Relaxed structures: NaCdAs

The amount of Hg in NaCdAs was varied, by putting it in place of one Cd atom in cells of 48, 24 and 12 atoms. In each cell the atoms and the lattice relaxed.

NaCdAs (F-43m), relaxed in r2SCAN+SOC (our DFT code):
{"group": "F-43m", "cell": {"a": 6.549}, "sites": [["As", "4c", 0.25, 0.25, 0.25], ["Cd", "4b", 0, 0, 0.5], ["Na", "4a", 0, 0, 0]]}

NaCdAs (F-43m), relaxed in N12-SX (VASP):
{"group": "F-43m", "cell": {"a": 6.507}, "sites": [["As", "4c", 0.25, 0.25, 0.25], ["Cd", "4b", 0, 0, 0.5], ["Na", "4a", 0, 0, 0]]}

NaCdAs (F-43m), relaxed in HSE06 (our DFT code):
{"group": "F-43m", "cell": {"a": 6.539}, "sites": [["As", "4c", 0.25, 0.25, 0.25], ["Cd", "4b", 0, 0, 0.5], ["Na", "4a", 0, 0, 0]]}

Hg substituting for Cd in NaCdAs (F-43m), 6.25% Hg, relaxed in r2SCAN (our DFT code):
{"group": "I-43m", "cell": {"a": 13.105}, "sites": [["As", "8c", 0.1267, 0.1267, 0.1267], ["As", "24g", 0.1244, 0.1244, 0.6253], ["Cd", "6b", 0, 0, 0.5], ["Cd", "24g", 0.0009, 0.2506, 0.2506], ["Hg", "2a", 0, 0, 0], ["Na", "8c", 0.2483, 0.2483, 0.7517], ["Na", "12d", 0, 0.25, 0.5], ["Na", "12e", 0, 0, 0.2472]]}

Hg substituting for Cd in NaCdAs (F-43m), 6.25% Hg, relaxed in PBEsol (our DFT code):
{"group": "I-43m", "cell": {"a": 13.029}, "sites": [["As", "8c", 0.1265, 0.1265, 0.1265], ["As", "24g", 0.1245, 0.1245, 0.6253], ["Cd", "6b", 0, 0, 0.5], ["Cd", "24g", 0.0008, 0.2505, 0.2505], ["Hg", "2a", 0, 0, 0], ["Na", "8c", 0.2485, 0.2485, 0.7515], ["Na", "12d", 0, 0.25, 0.5], ["Na", "12e", 0, 0, 0.2476]]}

Hg substituting for Cd in NaCdAs (F-43m), 6.25% Hg, relaxed in HSE06 (our DFT code):
{"group": "I-43m", "cell": {"a": 13.121}, "sites": [["As", "8c", 0.1261, 0.1261, 0.1261], ["As", "24g", 0.1246, 0.1246, 0.6252], ["Cd", "6b", 0, 0, 0.5], ["Cd", "24g", 0.0006, 0.2504, 0.2504], ["Hg", "2a", 0, 0, 0], ["Na", "8c", 0.2488, 0.2488, 0.7512], ["Na", "12d", 0, 0.25, 0.5], ["Na", "12e", 0, 0, 0.2479]]}

Hg substituting for Cd in NaCdAs (F-43m), 12.5% Hg, relaxed in r2SCAN (our DFT code):
{"group": "F-43m", "cell": {"a": 13.11}, "sites": [["As", "16e", 0.124, 0.124, 0.624], ["As", "16e", 0.1251, 0.1251, 0.1251], ["Cd", "4c", 0.25, 0.25, 0.25], ["Cd", "24f", 0, 0, 0.2497], ["Hg", "4d", 0.25, 0.25, 0.75], ["Na", "4a", 0, 0, 0], ["Na", "4b", 0, 0, 0.5], ["Na", "24g", 0.0019, 0.25, 0.75]]}

Hg substituting for Cd in NaCdAs (F-43m), 12.5% Hg, relaxed in PBEsol (our DFT code):
{"group": "F-43m", "cell": {"a": 13.033}, "sites": [["As", "16e", 0.1242, 0.1242, 0.6242], ["As", "16e", 0.1251, 0.1251, 0.1251], ["Cd", "4c", 0.25, 0.25, 0.25], ["Cd", "24f", 0, 0, 0.2498], ["Hg", "4d", 0.25, 0.25, 0.75], ["Na", "4a", 0, 0, 0], ["Na", "4b", 0, 0, 0.5], ["Na", "24g", 0.0016, 0.25, 0.75]]}

Hg substituting for Cd in NaCdAs (F-43m), 25% Hg, relaxed in r2SCAN (our DFT code):
{"group": "P-43m", "cell": {"a": 6.557}, "sites": [["As", "4e", 0.2484, 0.2484, 0.2484], ["Cd", "3d", 0, 0, 0.5], ["Hg", "1b", 0.5, 0.5, 0.5], ["Na", "1a", 0, 0, 0], ["Na", "3c", 0, 0.5, 0.5]]}

Hg substituting for Cd in NaCdAs (F-43m), 25% Hg, relaxed in PBEsol (our DFT code):
{"group": "P-43m", "cell": {"a": 6.519}, "sites": [["As", "4e", 0.2487, 0.2487, 0.2487], ["Cd", "3d", 0, 0, 0.5], ["Hg", "1b", 0.5, 0.5, 0.5], ["Na", "1a", 0, 0, 0], ["Na", "3c", 0, 0.5, 0.5]]}

Hg substituting for Cd in NaCdAs (F-43m), 25% Hg, relaxed in LDA (GPAW):
{"group": "P-43m", "cell": {"a": 6.42}, "sites": [["As", "4e", 0.2484, 0.2484, 0.2484], ["Cd", "3d", 0, 0, 0.5], ["Hg", "1b", 0.5, 0.5, 0.5], ["Na", "1a", 0, 0, 0], ["Na", "3c", 0, 0.5, 0.5]]}

Hg substituting for Cd in NaCdAs (F-43m), 25% Hg, relaxed in r2SCAN+SOC (our DFT code):
{"group": "P-43m", "cell": {"a": 6.55}, "sites": [["As", "4e", 0.2488, 0.2488, 0.2488], ["Cd", "3d", 0, 0, 0.5], ["Hg", "1b", 0.5, 0.5, 0.5], ["Na", "1a", 0, 0, 0], ["Na", "3c", 0, 0.5, 0.5]]}
